Relaxed structures: ScHf2Al9

In ScHf2Al9, one Al atom in 36 (site 4 of 4) was replaced by Ga or Pb. All runs used one cell of 48 atoms, in which the atoms and the lattice relaxed.

ScHf2Al9 (P4/mmm), relaxed in r2SCAN:
{"group": "P4/mmm", "cell": {"a": 4.073, "c": 12.174}, "sites": [["Al", "1c", 0.5, 0.5, 0], ["Al", "2e", 0, 0.5, 0.5], ["Al", "2h", 0.5, 0.5, 0.3347], ["Al", "4i", 0, 0.5, 0.167], ["Hf", "2g", 0, 0, 0.3334], ["Sc", "1a", 0, 0, 0]]}

ScHf2Al9 (P4/mmm), relaxed in PBEsol:
{"group": "P4/mmm", "cell": {"a": 4.063, "c": 12.152}, "sites": [["Al", "1c", 0.5, 0.5, 0], ["Al", "2e", 0, 0.5, 0.5], ["Al", "2h", 0.5, 0.5, 0.3343], ["Al", "4i", 0, 0.5, 0.1668], ["Hf", "2g", 0, 0, 0.3332], ["Sc", "1a", 0, 0, 0]]}

ScHf2Al9 (P4/mmm), relaxed in HSE06:
{"group": "P4/mmm", "cell": {"a": 4.083, "c": 12.205}, "sites": [["Al", "1c", 0.5, 0.5, 0], ["Al", "2e", 0, 0.5, 0.5], ["Al", "2h", 0.5, 0.5, 0.3343], ["Al", "4i", 0, 0.5, 0.1667], ["Hf", "2g", 0, 0, 0.3334], ["Sc", "1a", 0, 0, 0]]}

ScHf2Al9 (P4/mmm), relaxed in HISS:
{"group": "P4/mmm", "cell": {"a": 4.072, "c": 12.174}, "sites": [["Al", "1c", 0.5, 0.5, 0], ["Al", "2e", 0, 0.5, 0.5], ["Al", "2h", 0.5, 0.5, 0.3343], ["Al", "4i", 0, 0.5, 0.1667], ["Hf", "2g", 0, 0, 0.3336], ["Sc", "1a", 0, 0, 0]]}

Ga substituting for Al (site 4 of 4) in ScHf2Al9 (P4/mmm), 1 in 36, relaxed in r2SCAN:
48
Lattice="0 8.1433 0 -8.1452 0 0 4.0726 4.0717 12.173" pbc="T T T"
Sc -4.073 0 0
Sc 0 0.013 0.014
Sc -4.073 4.071 0
Sc 0 4.059 0.014
Al -6.112 6.107 0
Al -2.033 6.107 0
Al -4.073 2.036 2.03
Ga 0 2.036 2.02
Al -6.1 4.083 2.033
Al -2.045 4.083 2.033
Al -4.073 6.107 2.035
Al 0 6.107 2.033
Al -6.1 8.132 2.033
Al -2.045 8.132 2.033
Hf 0 4.06 4.046
Hf 0 8.155 4.046
Al -6.102 2.036 4.083
Al -2.043 2.036 4.083
Hf -4.073 4.067 4.057
Al -6.111 6.107 4.075
Al -2.034 6.107 4.075
Hf -4.073 8.148 4.057
Al 0 2.036 6.084
Al -2.035 4.073 6.085
Al 2.035 4.073 6.085
Al -4.073 6.107 6.086
Al 0 6.107 6.084
Al -2.035 8.142 6.085
Al 2.035 8.142 6.085
Al -4.073 10.179 6.09
Hf -4.073 4.071 8.118
Hf 0 4.07 8.114
Al -2.036 6.107 8.099
Al 2.036 6.107 8.099
Hf -4.073 8.144 8.118
Hf 0 8.145 8.114
Al -2.037 10.179 8.1
Al 2.037 10.179 8.1
Al -2.038 4.071 10.142
Al 2.038 4.071 10.142
Al -4.073 6.107 10.143
Al 0 6.107 10.138
Al -2.038 8.144 10.142
Al 2.038 8.144 10.142
Al -4.073 10.179 10.147
Al 0 10.179 10.141
Al -2.026 6.107 12.162
Al 2.026 6.107 12.162

Ga substituting for Al (site 4 of 4) in ScHf2Al9 (P4/mmm), 1 in 36, relaxed in PBEsol:
48
Lattice="0 8.1208 0 -8.1245 0 0 4.0623 4.0604 12.1498" pbc="T T T"
Sc -4.062 0 0
Sc 0 0.012 0.014
Sc 0 4.048 0.014
Sc -4.062 4.06 0
Al -6.096 6.091 0
Al -2.028 6.091 0
Al -4.062 2.03 2.024
Ga 0 2.03 2.015
Al -6.086 4.068 2.026
Al -2.039 4.068 2.026
Al -4.062 6.091 2.028
Al 0 6.091 2.027
Al -6.086 8.114 2.026
Al -2.039 8.114 2.026
Hf 0 4.049 4.036
Hf -4.062 4.056 4.047
Hf -4.062 8.125 4.047
Hf 0 8.132 4.036
Al -6.087 2.03 4.067
Al -2.037 2.03 4.067
Al -6.095 6.091 4.063
Al -2.029 6.091 4.063
Al 0 2.03 6.072
Al -2.03 4.062 6.073
Al 2.03 4.062 6.073
Al -4.062 6.091 6.075
Al 0 6.091 6.072
Al -2.03 8.119 6.073
Al 2.03 8.119 6.073
Al -4.062 10.151 6.078
Hf -4.062 4.06 8.105
Hf 0 4.059 8.1
Al -2.031 6.091 8.087
Al 2.031 6.091 8.087
Hf -4.062 8.121 8.105
Hf 0 8.122 8.1
Al -2.031 10.151 8.089
Al 2.031 10.151 8.089
Al -2.032 4.059 10.125
Al 2.032 4.059 10.125
Al -4.062 6.091 10.127
Al 0 6.091 10.121
Al -2.032 8.122 10.125
Al 2.032 8.122 10.125
Al -4.062 10.151 10.13
Al 0 10.151 10.124
Al -2.022 6.091 12.143
Al 2.022 6.091 12.143

Ga substituting for Al (site 4 of 4) in ScHf2Al9 (P4/mmm), 1 in 36, relaxed in HSE06:
48
Lattice="0 8.1649 0 -8.1655 0 0 4.0827 4.0824 12.2047" pbc="T T T"
Sc -4.083 0 0
Sc 0 0.011 0.012
Sc -4.083 4.082 0
Sc 0 4.072 0.012
Al -6.127 6.124 -0.001
Al -2.039 6.124 -0.001
Al -4.083 2.041 2.032
Ga 0 2.041 2.024
Al -6.116 4.092 2.034
Al -2.05 4.092 2.034
Al -4.083 6.124 2.037
Al 0 6.124 2.035
Al -6.116 8.155 2.034
Al -2.05 8.155 2.034
Al -6.118 2.041 4.088
Al -2.048 2.041 4.088
Hf -4.083 4.078 4.067
Hf 0 4.073 4.059
Al -6.126 6.124 4.083
Al -2.04 6.124 4.083
Hf -4.083 8.169 4.067
Hf 0 8.174 4.059
Al 0 2.041 6.099
Al -2.04 4.085 6.101
Al 2.04 4.085 6.101
Al -4.083 6.124 6.102
Al 0 6.124 6.101
Al -2.04 8.163 6.101
Al 2.04 8.163 6.101
Al -4.083 10.206 6.105
Hf -4.083 4.082 8.14
Hf 0 4.081 8.134
Al -2.041 6.124 8.123
Al 2.041 6.124 8.123
Hf -4.083 8.165 8.14
Hf 0 8.167 8.134
Al -2.042 10.206 8.125
Al 2.042 10.206 8.125
Al -2.042 4.081 10.172
Al 2.042 4.081 10.172
Al -4.083 6.124 10.174
Al 0 6.124 10.168
Al -2.042 8.166 10.172
Al 2.042 8.166 10.172
Al -4.083 10.206 10.177
Al 0 10.206 10.171
Al -2.031 6.124 12.195
Al 2.031 6.124 12.195

Ga substituting for Al (site 4 of 4) in ScHf2Al9 (P4/mmm), 1 in 36, relaxed in HISS:
48
Lattice="0 8.1418 0 -8.1416 0 0 4.0708 4.0709 12.173" pbc="T T T"
Sc -4.071 0 0.001
Sc 0 0.011 0.012
Sc -4.071 4.07 0.001
Sc 0 4.06 0.012
Al -6.109 6.106 -0.001
Al -2.033 6.106 -0.001
Al -4.071 2.035 2.027
Ga 0 2.035 2.02
Al -6.098 4.08 2.029
Al -2.044 4.08 2.029
Al -4.071 6.106 2.032
Al 0 6.106 2.03
Al -6.098 8.133 2.029
Al -2.044 8.133 2.029
Hf 0 4.061 4.049
Hf 0 8.152 4.049
Al -6.1 2.035 4.076
Al -2.042 2.035 4.076
Hf -4.071 4.066 4.058
Al -6.108 6.106 4.071
Al -2.034 6.106 4.071
Hf -4.071 8.147 4.058
Al -4.071 2.035 6.089
Al 0 2.035 6.083
Al -2.034 4.073 6.085
Al 2.034 4.073 6.085
Al -4.071 6.106 6.086
Al 0 6.106 6.084
Al -2.034 8.14 6.085
Al 2.034 8.14 6.085
Hf -4.071 4.07 8.117
Hf 0 4.069 8.111
Al -2.035 6.106 8.103
Al 2.035 6.106 8.103
Hf -4.071 8.143 8.117
Hf 0 8.144 8.111
Al -2.036 10.177 8.105
Al 2.036 10.177 8.105
Al -2.036 4.07 10.145
Al 2.036 4.07 10.145
Al -4.071 6.106 10.147
Al 0 6.106 10.141
Al -2.036 8.143 10.145
Al 2.036 8.143 10.145
Al 0 10.177 10.145
Al -4.071 10.177 10.151
Al -2.026 6.106 12.164
Al 2.026 6.106 12.164

Pb substituting for Al (site 4 of 4) in ScHf2Al9 (P4/mmm), 1 in 36, relaxed in r2SCAN:
48
Lattice="0 8.1887 0 -8.1675 0 0 4.0838 4.0943 12.2609" pbc="T T T"
Al -4.084 2.047 2.048
Pb 0 2.047 2.008
Al -6.075 4.189 2.055
Al -2.092 4.189 2.055
Al -4.084 6.141 2.058
Al 0 6.141 2.054
Al -6.075 8.094 2.055
Al -2.092 8.094 2.055
Hf -4.084 4.089 4.1
Hf 0 4.125 4.121
Al -6.115 6.141 4.13
Al -2.052 6.141 4.13
Hf -4.084 8.194 4.1
Hf 0 8.158 4.121
Al -6.086 2.047 4.197
Al -2.082 2.047 4.197
Al 0 2.047 6.132
Al -2.048 4.098 6.147
Al 2.048 4.098 6.147
Al -4.084 6.141 6.146
Al -2.048 8.185 6.147
Al 2.048 8.185 6.147
Al 0 6.141 6.158
Al -4.084 10.236 6.159
Al -2.041 10.236 8.147
Al 2.041 10.236 8.147
Hf -4.084 4.096 8.185
Hf 0 4.091 8.163
Al -2.044 6.141 8.166
Al 2.044 6.141 8.166
Hf -4.084 8.187 8.185
Hf 0 8.192 8.163
Al -2.035 4.088 10.197
Al 2.035 4.088 10.197
Al -4.084 6.141 10.208
Al 0 6.141 10.18
Al -2.035 8.195 10.197
Al 2.035 8.195 10.197
Al -4.084 10.236 10.194
Al 0 10.236 10.199
Sc 0 4.093 12.249
Al -1.981 6.141 12.158
Al 1.981 6.141 12.158
Sc -4.084 8.216 12.227
Sc 0 8.19 12.249
Al -2.034 10.236 12.242
Al 2.034 10.236 12.242
Sc -4.084 12.256 12.227

Pb substituting for Al (site 4 of 4) in ScHf2Al9 (P4/mmm), 1 in 36, relaxed in PBEsol:
48
Lattice="0 8.163 0 -8.1457 0 0 4.0728 4.0815 12.243" pbc="T T T"
Al -4.073 2.041 2.044
Pb 0 2.041 2.006
Al -6.059 4.166 2.049
Al -2.086 4.166 2.049
Al 0 6.122 2.047
Al -6.059 8.078 2.049
Al -2.086 8.078 2.049
Al -4.073 6.122 2.052
Hf -4.073 4.078 4.093
Hf 0 4.116 4.114
Al -6.098 6.122 4.121
Al -2.047 6.122 4.121
Hf 0 8.129 4.114
Hf -4.073 8.167 4.093
Al -6.07 2.041 4.177
Al -2.075 2.041 4.177
Al 0 2.041 6.121
Al -2.042 4.086 6.137
Al 2.042 4.086 6.137
Al -4.073 6.122 6.138
Al -2.042 8.158 6.137
Al 2.042 8.158 6.137
Al -4.073 10.204 6.149
Al 0 6.122 6.151
Al -2.035 10.204 8.14
Al 2.035 10.204 8.14
Hf -4.073 4.083 8.175
Hf 0 4.078 8.153
Al -2.038 6.122 8.157
Al 2.038 6.122 8.157
Hf -4.073 8.161 8.175
Hf 0 8.166 8.153
Al -2.03 4.074 10.184
Al 2.03 4.074 10.184
Al -4.073 6.122 10.197
Al 0 6.122 10.167
Al -2.03 8.171 10.184
Al 2.03 8.171 10.184
Al -4.073 10.204 10.18
Al 0 10.204 10.186
Al -1.976 6.122 12.15
Al 1.976 6.122 12.15
Sc 0 4.08 12.231
Sc -4.073 8.192 12.209
Sc 0 8.165 12.231
Al -2.028 10.204 12.223
Al 2.028 10.204 12.223
Sc -4.073 12.216 12.209

Pb substituting for Al (site 4 of 4) in ScHf2Al9 (P4/mmm), 1 in 36, relaxed in HSE06:
48
Lattice="0 8.2093 0 -8.1882 0 0 4.0941 4.1047 12.2914" pbc="T T T"
Al -4.094 2.052 2.049
Pb 0 2.052 2.015
Al -6.092 4.193 2.055
Al -2.097 4.193 2.055
Al -4.094 6.157 2.059
Al 0 6.157 2.055
Al -6.092 8.121 2.055
Al -2.097 8.121 2.055
Hf -4.094 4.1 4.109
Hf 0 4.137 4.132
Al -6.131 6.157 4.137
Al -2.058 6.157 4.137
Hf -4.094 8.214 4.109
Hf 0 8.177 4.132
Al -6.102 2.052 4.196
Al -2.086 2.052 4.196
Al 0 2.052 6.146
Al -6.135 4.109 6.161
Al -2.053 4.109 6.161
Al -4.094 6.157 6.161
Al 0 6.157 6.174
Al -6.135 8.205 6.161
Al -2.053 8.205 6.161
Al -4.094 10.262 6.172
Hf -4.094 4.105 8.207
Hf 0 4.102 8.182
Al -2.049 6.157 8.189
Al 2.049 6.157 8.189
Hf -4.094 8.209 8.207
Hf 0 8.212 8.182
Al -2.046 10.262 8.172
Al 2.046 10.262 8.172
Al -2.04 4.098 10.226
Al 2.04 4.098 10.226
Al -4.094 6.157 10.239
Al 0 6.157 10.21
Al -2.04 8.216 10.226
Al 2.04 8.216 10.226
Al -4.094 10.262 10.224
Al 0 10.262 10.228
Al -1.987 6.157 12.196
Al 1.987 6.157 12.196
Sc 0 4.104 12.28
Sc -4.094 8.238 12.258
Sc 0 8.21 12.28
Al -2.039 10.262 12.271
Al 2.039 10.262 12.271
Sc -4.094 12.285 12.258

Pb substituting for Al (site 4 of 4) in ScHf2Al9 (P4/mmm), 1 in 36, relaxed in HISS:
48
Lattice="0 8.1886 0 -8.1676 0 0 4.0838 4.0943 12.2505" pbc="T T T"
Al -4.084 2.047 2.042
Pb 0 2.047 2.01
Al -6.076 4.181 2.048
Al -2.091 4.181 2.048
Al 0 6.141 2.049
Al -6.076 8.101 2.048
Al -2.091 8.101 2.048
Al -4.084 6.141 2.052
Hf -4.084 4.089 4.097
Hf 0 4.126 4.119
Al -6.115 6.141 4.123
Al -2.052 6.141 4.123
Hf -4.084 8.194 4.097
Hf 0 8.157 4.119
Al -6.087 2.047 4.181
Al -2.081 2.047 4.181
Al 0 2.047 6.125
Al -6.12 4.099 6.14
Al -2.048 4.099 6.14
Al -4.084 6.141 6.14
Al -6.12 8.184 6.14
Al -2.048 8.184 6.14
Al 0 6.141 6.152
Al -4.084 10.236 6.151
Al -2.041 10.236 8.145
Al 2.041 10.236 8.145
Hf -4.084 4.094 8.178
Hf 0 4.091 8.153
Al -2.044 6.141 8.162
Al 2.044 6.141 8.162
Hf -4.084 8.188 8.178
Hf 0 8.191 8.153
Al -2.034 4.087 10.193
Al 2.034 4.087 10.193
Al -4.084 6.141 10.205
Al 0 6.141 10.177
Al -2.034 8.196 10.193
Al 2.034 8.196 10.193
Al -4.084 10.236 10.191
Al 0 10.236 10.195
Sc 0 4.094 12.239
Al -1.983 6.141 12.157
Al 1.983 6.141 12.157
Sc -4.084 8.217 12.217
Sc 0 8.189 12.239
Al -2.033 10.236 12.23
Al 2.033 10.236 12.23
Sc -4.084 12.255 12.217
